Relaxed structures: K2CdPbO4

In K2CdPbO4, a fraction x of the K atoms was replaced by Cs. Every composition used one cell of 8 atoms with 2 of these sites, and the atoms and the lattice relaxed.

K2CdPbO4 (P2/m), relaxed in r2SCAN (VASP):
{"group": "P2/m", "cell": {"a": 5.908, "b": 3.434, "c": 6.414, "beta": 107.65}, "sites": [["Cd", "1g", 0.5, 0, 0.5], ["K", "1a", 0, 0, 0], ["K", "1e", 0.5, 0.5, 0], ["O", "2m", 0.2205, 0, 0.6968], ["O", "2n", 0.2466, 0.5, 0.311], ["Pb", "1f", 0, 0.5, 0.5]]}

K2CdPbO4 (P2/m), relaxed in PBEsol (GPAW):
{"group": "P2/m", "cell": {"a": 5.883, "b": 3.413, "c": 6.362, "beta": 107.83}, "sites": [["Cd", "1g", 0.5, 0, 0.5], ["K", "1a", 0, 0, 0], ["K", "1e", 0.5, 0.5, 0], ["O", "2m", 0.2209, 0, 0.698], ["O", "2n", 0.2478, 0.5, 0.3107], ["Pb", "1f", 0, 0.5, 0.5]]}

K2CdPbO4 (P2/m), relaxed in mBEEF (VASP):
{"group": "P2/m", "cell": {"a": 5.94, "b": 3.458, "c": 6.469, "beta": 107.56}, "sites": [["Cd", "1g", 0.5, 0, 0.5], ["K", "1a", 0, 0, 0], ["K", "1e", 0.5, 0.5, 0], ["O", "2m", 0.2199, 0, 0.6953], ["O", "2n", 0.2451, 0.5, 0.3131], ["Pb", "1f", 0, 0.5, 0.5]]}

CsKCdPbO4 (P2/m), relaxed in PBEsol (GPAW):
{"group": "P2/m", "cell": {"a": 5.963, "b": 3.474, "c": 6.933, "beta": 111.1}, "sites": [["Cd", "1g", 0.5, 0, 0.5], ["Cs", "1a", 0, 0, 0], ["K", "1e", 0.5, 0.5, 0], ["O", "2m", 0.2306, 0, 0.6918], ["O", "2n", 0.2467, 0.5, 0.3388], ["Pb", "1f", 0, 0.5, 0.5]]}

CsKCdPbO4 (P2/m), relaxed in mBEEF (VASP):
{"group": "P2/m", "cell": {"a": 6.026, "b": 3.524, "c": 7.067, "beta": 111.18}, "sites": [["Cd", "1g", 0.5, 0, 0.5], ["Cs", "1a", 0, 0, 0], ["K", "1e", 0.5, 0.5, 0], ["O", "2m", 0.231, 0, 0.6903], ["O", "2n", 0.2425, 0.5, 0.3414], ["Pb", "1f", 0, 0.5, 0.5]]}

Cs2CdPbO4 (P2/m), relaxed in PBEsol (GPAW):
{"group": "P2/m", "cell": {"a": 6.046, "b": 3.513, "c": 6.942, "beta": 107.03}, "sites": [["Cd", "1g", 0.5, 0, 0.5], ["Cs", "1a", 0, 0, 0], ["Cs", "1e", 0.5, 0.5, 0], ["O", "2m", 0.2127, 0, 0.6754], ["O", "2n", 0.2547, 0.5, 0.3352], ["Pb", "1f", 0, 0.5, 0.5]]}
